Computed properties of Co5Pt4Pd (P4/mmm)

The starting structure is that of CoPt (P4/mmm), with 1/5 of the Pt replaced by Pd in one ordered arrangement.

We optimised the atoms and lattice with plane-wave PBEsol in VASP, keeping the symmetry. We then ran MS2 (GPAW) on the result. For comparison we relaxed it with the machine-learned potential MACE-MPA-0.

Computing times, on virtual CPUs of a shared server
Method | k-points | One run
PBEsol (VASP) | 11×11×2 | not given
MS2 (GPAW) | 11×11×2 | 9.4 min on 8 CPUs
MACE-MPA-0 | n/a | under 1 s on 1 CPU
One run is the wall time to compute the 10-atom cell from scratch, at fixed geometry with those k-points, plus any analysis of its bands, orbitals and charges, which differs between methods.

The density of states is a broadened average over interpolated bands, and can be 20% or more from the value at the Fermi level itself. The spins were started parallel, and another order may lie lower.

The crystal is tetragonal (P4/mmm). Its primitive cell in JSON:
{"lattice_angstrom": [[2.6499, 0.0, 0.0], [0.0, 2.6499, 0.0], [0.0, 0.0, 18.3184]], "species": ["Co", "Co", "Co", "Co", "Co", "Pd", "Pt", "Pt", "Pt", "Pt"], "fractional": [[0.0, 0.0, 0.5997], [0.0, 0.0, 0.7997], [0.0, 0.0, 0.0], [0.0, 0.0, 0.2003], [0.0, 0.0, 0.4003], [0.5, 0.5, 0.5], [0.5, 0.5, 0.6991], [0.5, 0.5, 0.8997], [0.5, 0.5, 0.1003], [0.5, 0.5, 0.3009]]}

Bulk modulus (GPa): MACE-MPA-0 gives 223
Density of states within 0.4 eV of E_F (states/eV per atom): PBEsol gives 1.19, MS2 gives 0.70

Local-orbital PBE in the program CP2K has no result, as it didn't converge within the allowed steps.

At 0 K, MACE-MPA-0 finds no imaginary vibration at the zone centre.